La4RhPd (P4/mcc)

The starting structure is a calculated one from the Alexandria database (agm005846656).

Our DFT code relaxed the cell in r2SCAN, with our DFT code's soft PAW datasets, plane waves to 500 eV, Gaussian smearing of 0.1 eV. That geometry also served for the hybrid HSE06 (our DFT code). A copy was also relaxed with PBEsol (our DFT code).

Computing times, on virtual CPUs of a shared AMD EPYC server
Method | k-points | One run
r2SCAN (our DFT code) | 5×5×5 | 75 s on 1 CPU
r2SCAN (VASP) | 5×5×5 | not given
PBEsol (our DFT code) | 5×5×5 | 42 s on 1 CPU
r2SCAN+SOC (our DFT code) | 5×5×5 | 77 s on 4 CPUs
TM (VASP) | 5×5×5 | not given
HSE06 (our DFT code) | 5×5×5 | 50 s on 8 CPUs
HSEsol (our DFT code) | 5×5×5 | 52 s on 8 CPUs
One run is the wall time to compute the 12-atom cell from scratch, at fixed geometry with those k-points, plus any analysis of its bands, orbitals and charges, which differs between methods.

HSE06 tends to make a metal's bands too wide and its moments too large, so a GGA is often nearer to measurement. The density of states is a broadened average over interpolated bands, and can be 20% or more from the value at the Fermi level itself.

The crystal is tetragonal (P4/mcc). Its primitive cell in JSON:
{"lattice_angstrom": [[7.2071, 0.0, 0.0], [0.0, 7.2071, 0.0], [0.0, 0.0, 6.6566]], "species": ["Rh", "Rh", "Pd", "Pd", "La", "La", "La", "La", "La", "La", "La", "La"], "fractional": [[0.0, 0.0, 0.25], [0.0, 0.0, 0.75], [0.5, 0.5, 0.25], [0.5, 0.5, 0.75], [0.181, 0.3083, 0.0], [0.819, 0.6917, 0.0], [0.6917, 0.181, 0.0], [0.3083, 0.819, 0.0], [0.181, 0.6917, 0.5], [0.819, 0.3083, 0.5], [0.6917, 0.819, 0.5], [0.3083, 0.181, 0.5]]}

Property | r2SCAN | HSE06 | PBEsol
Formation energy (eV/atom) | −0.516 | n/a | −0.458
Volume per atom (Å³) | 28.81 | n/a | 26.87
Bulk modulus (GPa) | n/a | n/a | 50
Density of states within 0.4 eV of E_F (states/eV per atom) | 1.08 | 0.92 | 1.24
Shear modulus (GPa) | n/a | n/a | 6

It has no band gap in r2SCAN. It has none in HSE06 or HSEsol either.

At 0 K, PBEsol finds no imaginary vibration at the zone centre, though the machine-learned potential SevenNet-l3i5 finds a vibration that is very soft or unstable.